Computed properties of CuAgBi2O4 (P1)

This crystal was modelled from CuAsO2 (C2) by replacing 50% of the Cu by Ag in an ordered pattern, then replacing As by Bi.

How was it computed?
Structure relaxed by r2SCAN in the program VASP. Relaxed separately: PBEsol (VASP) and the machine-learned potential MACE-MPA-0.

Computing times, on virtual CPUs of a shared Intel Xeon server
Method | k-points | One run
r2SCAN (VASP) | 9×9×6 | not given
r2SCAN (GPAW) | 9×9×6 | 25 min on 8 CPUs
PBEsol (VASP) | 9×9×6 | not given
MGGAC (VASP) | 9×9×6 | not given
MACE-MPA-0 | n/a | under 1 s on 1 CPU
One run is the wall time to compute the 8-atom cell from scratch, at fixed geometry with those k-points, plus any analysis of its bands, orbitals and charges, which differs between methods.

The cell's proportions changed by 23% as it relaxed. A machine-learned potential finds that this structure, once disturbed, distorts and gains at least 74 meV per atom. The relaxed crystal lies within 0.1 Å of the higher symmetry Cm. In a test of crystals so near a higher symmetry, about one in twenty had stopped over 1 meV per atom short of its minimum. Spin-orbit coupling is left out of the properties listed below, though the crystal holds Bi.

What does the calculation predict?
Property | Method and value
Band gap (eV) | r2SCAN gives 0.24, PBEsol gives 0.11
Formation energy (eV/atom) | r2SCAN gives −0.759, PBEsol gives −0.705, MACE-MPA-0 gives −0.831
Volume per atom (Å³) | r2SCAN gives 18.51, PBEsol gives 18.00, MACE-MPA-0 gives 19.78

What is known of its stability?
At 0 K, MACE-MPA-0 finds almost no stiffness against one strain.

Where are the atoms?
The crystal is triclinic (P1). Its primitive cell in POSCAR format:
CuAgBi2O4
1.0
4.9836 -2.1761 -0.0669
4.9716 2.1327 -0.0813
-2.6754 0.0106 6.9456
O Ag Cu Bi
4 1 1 2
Direct
0.845 0.6982 0.3654
0.3377 0.1882 0.6716
0.7823 0.6316 0.8802
0.3724 0.2255 0.1082
0.2471 0.0962 0.3393
0.8609 0.7122 0.641
0.2032 0.0498 0.8227
0.9468 0.8028 0.1717